Relaxed structures: Ga4TeSe2S

The amount of Sn in Ga4TeSe2S was varied, by putting it in place of one Ga atom (site 1 of 4) in cells of 32 and 8 atoms. In each cell the atoms and the lattice relaxed.

Sn substituting for Ga (site 1 of 4) in Ga4TeSe2S (P3m1), 6.25% Sn, relaxed in PBE+D3(BJ) (GPAW):
{"group": "P3m1", "cell": {"a": 7.695, "c": 15.814}, "sites": [["Ga", "1a", 0, 0, 0.6012], ["Ga", "1c", "2/3", "1/3", 0.0651], ["Ga", "1c", "2/3", "1/3", 0.9095], ["Ga", "3d", 0.1658, 0.3315, 0.0648], ["Ga", "3d", 0.166, 0.3321, 0.9097], ["Ga", "3d", 0.5011, 0.0023, 0.5828], ["Ga", "3d", 0.5015, 0.0031, 0.4275], ["S", "1b", "1/3", "2/3", 0.8491], ["S", "3d", 0.3335, 0.1667, 0.8471], ["Se", "1c", "2/3", "1/3", 0.3528], ["Se", "1c", "2/3", "1/3", 0.6562], ["Se", "3d", 0.1718, 0.3436, 0.6588], ["Se", "3d", 0.1736, 0.3471, 0.3499], ["Sn", "1a", 0, 0, 0.4314], ["Te", "1b", "1/3", "2/3", 0.1519], ["Te", "3d", 0.3333, 0.1667, 0.1535]]}

Sn substituting for Ga (site 1 of 4) in Ga4TeSe2S (P3m1), 25% Sn, relaxed in PBE+D3(BJ) (GPAW) (doubtful):
8
Lattice="1.8833 -3.2619 -0.0002 -3.8314 -0.0374 0.0913 0.3799 0.2184 -16.1453" pbc="T T T"
Ga 0.398 -1.378 -14.663
S -1.496 -2.472 -13.608
Se -1.339 -0.215 -10.647
Ga -1.363 -2.403 -9.387
Sn -2.237 -0.731 -7.031
Se -0.23 -1.747 -5.457
Te -1.998 -2.761 -2.324
Ga -0.064 -1.645 -0.964
